Relaxed structures: In6Se3S2

In In6Se3S2, every In atom was replaced by Al or Ga. Each began in the structure of In6Se3S2, and the atoms and the lattice relaxed within its symmetry.

In6Se3S2 (R-3m), relaxed in PBEsol (VASP):
{"group": "R-3m", "cell": {"a": 3.991, "c": 58.688}, "sites": [["In", "6c", 0, 0, 0.0922], ["In", "6c", 0, 0, 0.1846], ["In", "6c", 0, 0, 0.3631], ["S", "6c", 0, 0, 0.4573], ["Se", "3a", 0, 0, 0], ["Se", "6c", 0, 0, 0.2778]]}

Al6Se3S2 (R-3m), unstable to distortion according to a learned potential, relaxed in PBEsol (VASP) (doubtful: it relaxed to a cell whose proportions differ from the given one's by over 8%):
{"group": "R-3m", "cell": {"a": 3.545, "c": 60.867}, "sites": [["Al", "6c", 0, 0, 0.0965], ["Al", "6c", 0, 0, 0.1824], ["Al", "6c", 0, 0, 0.3617], ["S", "6c", 0, 0, 0.4617], ["Se", "3a", 0, 0, 0], ["Se", "6c", 0, 0, 0.2831]]}

Ga6Se3S2 (R-3m), relaxed in PBEsol (VASP):
{"group": "R-3m", "cell": {"a": 3.752, "c": 52.253}, "sites": [["Ga", "6c", 0, 0, 0.0928], ["Ga", "6c", 0, 0, 0.1835], ["Ga", "6c", 0, 0, 0.3643], ["S", "6c", 0, 0, 0.4563], ["Se", "3a", 0, 0, 0], ["Se", "6c", 0, 0, 0.2735]]}

Al6Se3S2 (R-3m), held on the lattice of In6Se3S2, relaxed in r2SCAN (VASP):
{"group": "R-3m", "cell": {"a": 4.013, "c": 61.093}, "sites": [["Al", "6c", 0, 0, 0.1034], ["Al", "6c", 0, 0, 0.1806], ["Al", "6c", 0, 0, 0.3614], ["S", "6c", 0, 0, 0.4638], ["Se", "3a", 0, 0, 0], ["Se", "6c", 0, 0, 0.2868]]}

Al6Se3S2 (R-3m), held on the lattice of In6Se3S2, relaxed in PBEsol (VASP):
{"group": "R-3m", "cell": {"a": 3.991, "c": 58.689}, "sites": [["Al", "6c", 0, 0, 0.0999], ["Al", "6c", 0, 0, 0.1817], ["Al", "6c", 0, 0, 0.362], ["S", "6c", 0, 0, 0.462], ["Se", "3a", 0, 0, 0], ["Se", "6c", 0, 0, 0.2844]]}
